Orthorhombic PbSnSbCl from first principles

PbSnSbCl was modelled from PbSnPF (Amm2; itself made from PbS by substitution) by replacing P by Sb, then replacing F by Cl.

rev-vdW-DF2: plane-wave DFT (VASP), gave the structure

Computing times, on virtual CPUs of a shared server
Method | k-points | One run
rev-vdW-DF2 (VASP) | 10×9×9 | 2.6 min on 8 CPUs
SCAN (VASP) | 10×9×9 | 6.9 min on 2 CPUs
One run is the wall time to compute the 4-atom cell from scratch, at fixed geometry with those k-points, plus any analysis of its bands, orbitals and charges, which differs between methods.

The cell's proportions changed by 32% as it relaxed. A machine-learned potential finds that this structure, once disturbed, distorts and gains at least 49 meV per atom. The density of states is a broadened average over interpolated bands, and can be 20% or more from the value at the Fermi level itself. The Fermi velocity is from interpolated bands, which at times puts it 10 to 20% too low.

The crystal is orthorhombic (Amm2). Its primitive cell in extended XYZ format, in Å:
4
Lattice="3.5481 0 0 0 2.4168 7.0489 0 -2.4168 7.0489" pbc="T T T"
Cl 0 0 8.767
Sb 1.774 0 4.704
Sn 1.774 0 1.775
Pb 0 0 12.949

At 0 K, local-orbital LDA in the program SIESTA finds no imaginary vibration at the zone centre.

Method | Formation energy (eV/atom) | Volume per atom (Å³) | Density of states at E_F (states/eV per atom) | Mean Fermi velocity (10⁵ m/s)
rev-vdW-DF2 | −0.315 | 30.22 | 0.34 | 6.8

It has no band gap in rev-vdW-DF2.